Relaxed structures from a DFT study of interstitial Mg in CdS (P63mc)

They can include metastable forms and reference structures, such as a clean host or a free molecule. Learned potentials proposed many of the starting structures, and made any amorphous part.

A periodic cell (Cd24MgS24, charge +2), relaxed in r2SCAN+rVV10:
49
Lattice="8.2872 0 -6.7361 -4.1436 7.1769 -6.7361 4.1436 7.1769 6.7361" pbc="T T T"
Mg 4.143 7.184 -9.067
S 4.126 4.942 -7.738
S 2.208 8.302 -7.744
S 6.077 8.274 -7.74
Cd 1.958 5.931 -6.706
Cd 6.305 5.902 -6.702
Cd 4.149 9.68 -6.707
S 3.931 2.543 -4.356
S 8.284 9.313 -4.353
S 0.245 9.692 -4.355
S 6.248 5.893 -4.208
S 1.995 6.019 -4.213
S 4.228 9.64 -4.214
S 8.314 2.243 -4.106
S -2.197 6.044 -4.111
S 6.355 13.255 -4.108
Cd 5.925 1.403 -3.587
Cd -1.735 8.529 -3.574
Cd 8.281 11.607 -3.571
Cd -0.065 4.8 -3.351
Cd 4.092 4.882 -3.391
Cd 6.181 8.277 -3.391
Cd 2.199 8.392 -3.39
Cd 8.335 4.713 -3.35
Cd 4.208 12.034 -3.35
S 4.192 4.793 -0.879
S 2.045 8.314 -0.88
S 6.171 8.409 -0.879
S 2.11 1.167 -0.823
S 0.037 4.717 -0.824
S 8.313 4.847 -0.823
S 10.352 8.415 -0.82
S -0.047 11.932 -0.826
S 4.066 11.945 -0.825
Cd 4.206 2.393 -0.153
Cd -0.034 9.506 -0.15
Cd 8.24 9.619 -0.155
Cd 0.036 2.341 0.041
Cd 2.103 5.935 -0.012
Cd 6.224 6.029 -0.013
Cd 10.371 6.029 0.042
Cd 4.081 9.545 -0.01
Cd 2.011 13.136 0.038
S 2.097 5.902 2.521
S 6.295 6.04 2.52
S 4.074 9.604 2.522
Cd 4.233 4.867 3.368
Cd 2.114 8.273 3.373
Cd 6.123 8.404 3.37

A periodic cell (Cd48MgS48, charge +2), relaxed in r2SCAN+rVV10:
97
Lattice="0 0 13.4722 12.4308 7.1769 0 0 14.3539 0" pbc="T T T"
Cd 0.001 2.359 0.035
Cd 10.369 5.991 0.031
Cd 2.041 13.149 0.03
S 0.002 9.306 2.413
S 8.063 9.69 2.411
S 4.362 16.863 2.411
S 2.086 5.881 2.491
S 6.29 6.027 2.487
S 4.059 9.593 2.488
S 10.361 13.055 2.492
S 6.139 13.2 2.484
S 8.37 16.781 2.483
S 0.009 2.219 2.635
S 10.499 6.062 2.631
S 1.932 13.221 2.629
Cd 10.051 8.561 3.175
Cd 2.396 15.703 3.186
Cd 12.424 18.768 3.182
Cd 0.013 4.705 3.338
Cd 4.087 11.979 3.327
Cd 8.211 12.051 3.343
Cd 10.316 15.429 3.342
Cd 6.337 15.563 3.342
Cd 8.346 19.169 3.325
Cd 4.228 4.865 3.355
Cd 2.111 8.248 3.357
Cd 6.096 8.388 3.355
Mg 12.422 7.171 4.429
S 10.482 8.294 5.756
S 1.935 15.455 5.76
S 12.416 19.276 5.757
S 4.101 4.752 5.876
S 6.238 8.341 5.877
S 2.059 8.402 5.879
S 4.163 11.929 5.854
S 8.32 11.935 5.867
S 12.428 11.983 5.862
S 6.174 15.509 5.865
S 10.338 15.578 5.867
S 8.248 19.113 5.852
Cd 6.181 5.945 6.722
Cd 2.06 6.005 6.727
Cd 4.164 9.546 6.724
Cd 8.315 9.542 6.67
Cd 6.232 13.113 6.717
Cd 10.365 13.182 6.719
Cd 4.104 16.708 6.668
Cd 8.236 16.73 6.718
Cd 12.41 16.773 6.671
Cd 10.242 5.918 6.801
Cd 12.429 9.673 6.806
Cd 2.161 13.074 6.803
S 2.051 5.962 9.244
S 6.222 5.96 9.239
S 8.309 9.542 9.197
S 4.133 9.573 9.241
S 6.193 13.131 9.236
S 10.372 13.139 9.238
S 4.105 16.715 9.194
S 8.275 16.757 9.236
S 12.419 16.769 9.198
S 10.359 5.982 9.289
S 12.428 9.547 9.295
S 2.052 13.146 9.292
Cd 4.138 4.766 10.028
Cd 2.055 8.364 10.031
Cd 6.21 8.365 10.025
Cd 8.284 11.949 10.024
Cd 6.204 15.536 10.019
Cd 10.349 15.541 10.024
Cd 10.345 8.373 10.133
Cd 4.137 11.946 10.122
Cd 12.427 11.953 10.124
Cd 2.074 15.537 10.13
Cd 8.277 19.131 10.12
Cd 12.416 19.119 10.131
S 4.154 4.794 12.564
S 2.069 8.331 12.566
S 6.174 8.365 12.561
S 8.266 11.98 12.56
S 6.239 15.536 12.556
S 10.328 15.508 12.56
S 8.314 4.799 12.659
S 10.344 8.376 12.677
S 12.425 11.909 12.662
S 4.098 11.966 12.659
S 2.074 15.536 12.674
S 12.415 19.116 12.674
Cd 8.221 9.594 13.328
Cd 12.411 16.671 13.33
Cd 4.192 16.758 13.329
Cd 2.08 5.951 13.418
Cd 6.211 5.989 13.414
Cd 4.11 9.548 13.414
Cd 10.344 13.132 13.421
Cd 6.199 13.158 13.411
Cd 8.291 16.738 13.408

A periodic cell (Cd24MgS24, charge +2), relaxed in HSE06:
49
Lattice="8.2872 0 -6.7361 -4.1436 7.1769 -6.7361 4.1436 7.1769 6.7361" pbc="T T T"
Mg 4.143 7.183 -9.077
S 4.125 4.942 -7.738
S 2.211 8.306 -7.742
S 6.079 8.271 -7.741
Cd 1.961 5.933 -6.709
Cd 6.304 5.903 -6.706
Cd 4.153 9.678 -6.708
S 3.95 2.532 -4.346
S 8.282 9.336 -4.344
S 0.224 9.679 -4.345
S 6.239 5.893 -4.216
S 1.998 6.024 -4.219
S 4.23 9.631 -4.219
S 8.314 2.256 -4.112
S -2.187 6.037 -4.117
S 6.342 13.249 -4.114
Cd 5.936 1.397 -3.585
Cd -1.748 8.522 -3.576
Cd 8.279 11.621 -3.574
Cd 4.087 4.877 -3.393
Cd 6.186 8.275 -3.393
Cd 2.194 8.397 -3.392
Cd 8.331 4.723 -3.345
Cd -0.055 4.796 -3.347
Cd 4.198 12.025 -3.346
S 4.192 4.797 -0.882
S 2.051 8.314 -0.883
S 6.169 8.407 -0.882
S 2.113 1.172 -0.824
S 0.037 4.723 -0.818
S 8.31 4.843 -0.817
S 10.349 8.416 -0.822
S -0.042 11.929 -0.826
S 4.074 11.946 -0.82
Cd 4.205 2.4 -0.146
Cd -0.027 9.503 -0.146
Cd 8.237 9.616 -0.148
Cd 0.036 2.345 0.032
Cd 2.106 5.936 -0.007
Cd 6.224 6.029 -0.007
Cd 10.371 6.028 0.032
Cd 4.083 9.546 -0.005
Cd 2.016 13.137 0.03
S 2.102 5.9 2.526
S 6.291 6.045 2.525
S 4.068 9.599 2.527
Cd 4.235 4.86 3.368
Cd 2.105 8.272 3.372
Cd 6.123 8.41 3.37

A periodic cell (Cd24MgS24, charge +1, net moment 1 μB), relaxed in HSE06:
49
Lattice="8.2872 0 -6.7361 -4.1436 7.1769 -6.7361 4.1436 7.1769 6.7361" pbc="T T T"
Mg 4.142 7.183 -9.068
S 4.124 4.941 -7.732
S 2.21 8.302 -7.737
S 6.073 8.27 -7.732
Cd 1.96 5.934 -6.705
Cd 6.298 5.902 -6.7
Cd 4.149 9.675 -6.705
S 3.943 2.537 -4.353
S 8.285 9.329 -4.348
S 0.236 9.686 -4.35
S 6.247 5.901 -4.206
S 2.001 6.019 -4.211
S 4.225 9.635 -4.211
S 8.316 2.253 -4.111
S -2.186 6.038 -4.118
S 6.346 13.25 -4.113
Cd 5.938 1.398 -3.581
Cd -1.745 8.523 -3.565
Cd 8.281 11.621 -3.565
Cd 8.335 4.719 -3.351
Cd -0.058 4.797 -3.351
Cd 4.095 4.876 -3.395
Cd 6.186 8.284 -3.393
Cd 2.193 8.392 -3.392
Cd 4.204 12.031 -3.351
S 4.186 4.793 -0.882
S 2.048 8.32 -0.881
S 6.172 8.402 -0.88
S 2.107 1.172 -0.829
S 0.034 4.721 -0.823
S 8.31 4.842 -0.823
S 10.349 8.407 -0.825
S -0.041 11.932 -0.832
S 4.07 11.946 -0.825
Cd 8.241 9.615 -0.15
Cd 4.202 2.395 -0.147
Cd -0.035 9.507 -0.145
Cd 0.031 2.341 0.038
Cd 2.1 5.939 -0.014
Cd 6.222 6.023 -0.014
Cd 10.372 6.023 0.039
Cd 4.086 9.547 -0.011
Cd 2.013 13.141 0.033
S 2.101 5.907 2.517
S 6.291 6.04 2.517
S 4.078 9.598 2.52
Cd 4.232 4.862 3.365
Cd 2.109 8.278 3.37
Cd 6.131 8.405 3.367

A periodic cell (Cd24MgS24, charge +2), relaxed in DD-RSH-CAM:
49
Lattice="8.2872 0 -6.7361 -4.1436 7.1769 -6.7361 4.1436 7.1769 6.7361" pbc="T T T"
Mg 4.143 7.183 -9.078
S 2.219 8.301 -7.752
S 4.125 4.951 -7.748
S 6.071 8.268 -7.75
Cd 1.961 5.933 -6.71
Cd 6.304 5.904 -6.707
Cd 4.152 9.678 -6.709
S 3.941 2.537 -4.351
S 0.233 9.685 -4.35
S 8.282 9.325 -4.35
S 6.24 5.889 -4.214
S 1.994 6.026 -4.218
S 4.233 9.633 -4.217
S 8.314 2.245 -4.104
S -2.196 6.043 -4.109
S 6.351 13.254 -4.106
Cd 5.931 1.401 -3.59
Cd -1.742 8.525 -3.581
Cd 8.279 11.614 -3.579
Cd 4.084 4.879 -3.392
Cd 6.186 8.272 -3.392
Cd 2.197 8.398 -3.392
Cd 8.332 4.717 -3.345
Cd -0.061 4.798 -3.347
Cd 4.204 12.029 -3.346
S 4.194 4.794 -0.881
S 2.048 8.314 -0.882
S 6.171 8.409 -0.881
S 2.115 1.171 -0.82
S 0.037 4.72 -0.817
S 8.312 4.844 -0.816
S 10.348 8.418 -0.817
S -0.044 11.928 -0.822
S 4.071 11.947 -0.819
Cd 4.214 2.395 -0.151
Cd -0.036 9.498 -0.15
Cd 8.236 9.626 -0.153
Cd 0.037 2.343 0.039
Cd 2.106 5.935 -0.007
Cd 6.225 6.03 -0.008
Cd 10.371 6.03 0.038
Cd 4.082 9.546 -0.006
Cd 2.014 13.137 0.036
S 2.102 5.896 2.526
S 6.294 6.047 2.526
S 4.065 9.601 2.528
Cd 4.238 4.861 3.37
Cd 2.105 8.269 3.374
Cd 6.121 8.411 3.372

A periodic cell (Cd24MgS24, charge +1, net moment 1 μB), relaxed in DD-RSH-CAM:
49
Lattice="8.2872 0 -6.7361 -4.1436 7.1769 -6.7361 4.1436 7.1769 6.7361" pbc="T T T"
Mg 4.142 7.183 -9.069
S 4.124 4.95 -7.741
S 2.217 8.297 -7.746
S 6.065 8.267 -7.741
Cd 1.96 5.934 -6.705
Cd 6.299 5.903 -6.701
Cd 4.149 9.675 -6.705
S 3.934 2.542 -4.359
S 8.285 9.318 -4.353
S 0.245 9.692 -4.355
S 6.248 5.897 -4.204
S 1.997 6.02 -4.209
S 4.228 9.638 -4.21
S 8.316 2.242 -4.102
S -2.195 6.044 -4.109
S 6.355 13.255 -4.104
Cd 5.931 1.402 -3.585
Cd -1.739 8.527 -3.57
Cd 8.281 11.613 -3.57
Cd 8.335 4.713 -3.351
Cd -0.064 4.8 -3.351
Cd 4.092 4.878 -3.394
Cd 6.186 8.281 -3.393
Cd 2.195 8.394 -3.391
Cd 4.209 12.035 -3.352
S 4.187 4.791 -0.881
S 2.046 8.321 -0.879
S 6.174 8.405 -0.879
S 2.108 1.171 -0.825
S 0.034 4.718 -0.822
S 8.312 4.843 -0.823
S 10.349 8.409 -0.821
S -0.043 11.93 -0.828
S 4.067 11.947 -0.825
Cd 4.211 2.39 -0.152
Cd -0.044 9.502 -0.15
Cd 8.241 9.626 -0.155
Cd 0.032 2.34 0.044
Cd 2.1 5.939 -0.015
Cd 6.222 6.024 -0.014
Cd 10.373 6.025 0.045
Cd 4.085 9.547 -0.011
Cd 2.012 13.141 0.039
S 2.101 5.904 2.518
S 6.293 6.042 2.518
S 4.076 9.6 2.521
Cd 4.234 4.863 3.367
Cd 2.108 8.276 3.372
Cd 6.13 8.407 3.368
